Relaxed structures: MgLa2GeO6

In MgLa2GeO6, one Ge atom in 4 was replaced by P, Ni or Cu. All runs used one cell of 40 atoms, in which the atoms and the lattice relaxed.

P substituting for Ge in MgLa2GeO6 (R-3), 1 in 4, relaxed in r2SCAN:
{"group": "R-3", "cell": {"a": 10.946, "c": 13.321}, "sites": [["Ge", "9e", 0, 0.5, 0], ["La", "6c", 0, 0, 0.2524], ["La", "18f", 0.0017, 0.5019, 0.751], ["Mg", "3b", 0, 0, 0.5], ["Mg", "9d", 0, 0.5, 0.5], ["O", "18f", 0.0012, 0.7703, 0.256], ["O", "18f", 0.0096, 0.2742, 0.2474], ["O", "18f", 0.0608, 0.1731, 0.4136], ["O", "18f", 0.0613, 0.9125, 0.9251], ["P", "3a", 0, 0, 0]]}

P substituting for Ge in MgLa2GeO6 (R-3), 1 in 4, relaxed in PBEsol:
{"group": "R-3", "cell": {"a": 10.922, "c": 13.246}, "sites": [["Ge", "9e", 0, 0.5, 0], ["La", "6c", 0, 0, 0.2528], ["La", "18f", 0.0031, 0.5029, 0.7515], ["Mg", "3b", 0, 0, 0.5], ["Mg", "9d", 0, 0.5, 0.5], ["O", "18f", 0.0001, 0.2271, 0.7432], ["O", "18f", 0.0109, 0.2778, 0.2455], ["O", "18f", 0.0558, 0.1729, 0.4138], ["O", "18f", 0.0604, 0.9114, 0.9247], ["P", "3a", 0, 0, 0]]}

P substituting for Ge in MgLa2GeO6 (R-3), 1 in 4, relaxed in r2SCAN+rVV10:
{"group": "R-3", "cell": {"a": 10.91, "c": 13.28}, "sites": [["Ge", "9e", 0, 0.5, 0], ["La", "6c", 0, 0, 0.2521], ["La", "18f", 0.0012, 0.5015, 0.751], ["Mg", "3b", 0, 0, 0.5], ["Mg", "9d", 0, 0.5, 0.5], ["O", "18f", 0.0013, 0.7693, 0.2555], ["O", "18f", 0.0088, 0.2727, 0.2478], ["O", "18f", 0.062, 0.913, 0.925], ["O", "18f", 0.0625, 0.1729, 0.4138], ["P", "3a", 0, 0, 0]]}

Ni substituting for Ge in MgLa2GeO6 (R-3), 1 in 4, relaxed in r2SCAN:
{"group": "R-3", "cell": {"a": 11.016, "c": 13.296}, "sites": [["Ge", "9e", 0, 0.5, 0], ["La", "6c", 0, 0, 0.248], ["La", "18f", 0.0028, 0.5021, 0.7501], ["Mg", "3b", 0, 0, 0.5], ["Mg", "9d", 0, 0.5, 0.5], ["Ni", "3a", 0, 0, 0], ["O", "18f", 0.0043, 0.7796, 0.2545], ["O", "18f", 0.0094, 0.2817, 0.2492], ["O", "18f", 0.0536, 0.8953, 0.9198], ["O", "18f", 0.0558, 0.1743, 0.4139]]}

Ni substituting for Ge in MgLa2GeO6 (R-3), 1 in 4, relaxed in PBEsol:
{"group": "R-3", "cell": {"a": 10.994, "c": 13.215}, "sites": [["Ge", "9e", 0, 0.5, 0], ["La", "6c", 0, 0, 0.2477], ["La", "18f", 0.0033, 0.5026, 0.7503], ["Mg", "3b", 0, 0, 0.5], ["Mg", "9d", 0, 0.5, 0.5], ["Ni", "3a", 0, 0, 0], ["O", "18f", 0.0035, 0.7812, 0.2547], ["O", "18f", 0.0099, 0.2838, 0.248], ["O", "18f", 0.0521, 0.8938, 0.9196], ["O", "18f", 0.0529, 0.1741, 0.4142]]}

Ni substituting for Ge in MgLa2GeO6 (R-3), 1 in 4, relaxed in r2SCAN+rVV10:
{"group": "R-3", "cell": {"a": 10.981, "c": 13.257}, "sites": [["Ge", "9e", 0, 0.5, 0], ["La", "6c", 0, 0, 0.2482], ["La", "18f", 0.003, 0.5022, 0.7501], ["Mg", "3b", 0, 0, 0.5], ["Mg", "9d", 0, 0.5, 0.5], ["Ni", "3a", 0, 0, 0], ["O", "18f", 0.0039, 0.7785, 0.2546], ["O", "18f", 0.0093, 0.2808, 0.249], ["O", "18f", 0.055, 0.8963, 0.9197], ["O", "18f", 0.0562, 0.1739, 0.414]]}

Ni substituting for Ge in MgLa2GeO6 (R-3), 1 in 4, relaxed in HSE06:
{"group": "R-3", "cell": {"a": 11.001, "c": 13.254}, "sites": [["Ge", "9e", 0, 0.5, 0], ["La", "6c", 0, 0, 0.2479], ["La", "18f", 0.0028, 0.5022, 0.7504], ["Mg", "3b", 0, 0, 0.5], ["Mg", "9d", 0, 0.5, 0.5], ["Ni", "3a", 0, 0, 0], ["O", "18f", 0.0047, 0.7814, 0.2545], ["O", "18f", 0.0099, 0.2835, 0.2491], ["O", "18f", 0.0518, 0.8944, 0.9201], ["O", "18f", 0.0544, 0.1747, 0.4139]]}

Cu substituting for Ge in MgLa2GeO6 (R-3), 1 in 4, spin-polarized, relaxed in r2SCAN:
{"group": "R-3", "cell": {"a": 11.053, "c": 13.307}, "sites": [["Cu", "3a", 0, 0, 0], ["Ge", "9e", 0, 0.5, 0], ["La", "6c", 0, 0, 0.2463], ["La", "18f", 0.0002, 0.5006, 0.7498], ["Mg", "3b", 0, 0, 0.5], ["Mg", "9d", 0, 0.5, 0.5], ["O", "18f", 0.0068, 0.782, 0.2526], ["O", "18f", 0.0074, 0.2818, 0.2519], ["O", "18f", 0.0495, 0.8883, 0.918], ["O", "18f", 0.0582, 0.1747, 0.4145]]}

Cu substituting for Ge in MgLa2GeO6 (R-3), 1 in 4, spin-polarized, relaxed in PBEsol:
{"group": "R-3", "cell": {"a": 11.035, "c": 13.219}, "sites": [["Cu", "3a", 0, 0, 0], ["Ge", "9e", 0, 0.5, 0], ["La", "6c", 0, 0, 0.2459], ["La", "18f", 0.0003, 0.5008, 0.7499], ["Mg", "3b", 0, 0, 0.5], ["Mg", "9d", 0, 0.5, 0.5], ["O", "18f", 0.0063, 0.7839, 0.2524], ["O", "18f", 0.0076, 0.2838, 0.251], ["O", "18f", 0.0473, 0.8863, 0.9178], ["O", "18f", 0.0556, 0.1746, 0.4149]]}

Cu substituting for Ge in MgLa2GeO6 (R-3), 1 in 4, spin-polarized, relaxed in r2SCAN+rVV10:
{"group": "R-3", "cell": {"a": 11.016, "c": 13.265}, "sites": [["Cu", "3a", 0, 0, 0], ["Ge", "9e", 0, 0.5, 0], ["La", "6c", 0, 0, 0.2464], ["La", "18f", 0.0003, 0.5006, 0.7497], ["Mg", "3b", 0, 0, 0.5], ["Mg", "9d", 0, 0.5, 0.5], ["O", "18f", 0.0064, 0.7809, 0.2526], ["O", "18f", 0.0071, 0.2808, 0.2517], ["O", "18f", 0.0505, 0.8892, 0.9179], ["O", "18f", 0.0588, 0.1744, 0.4146]]}
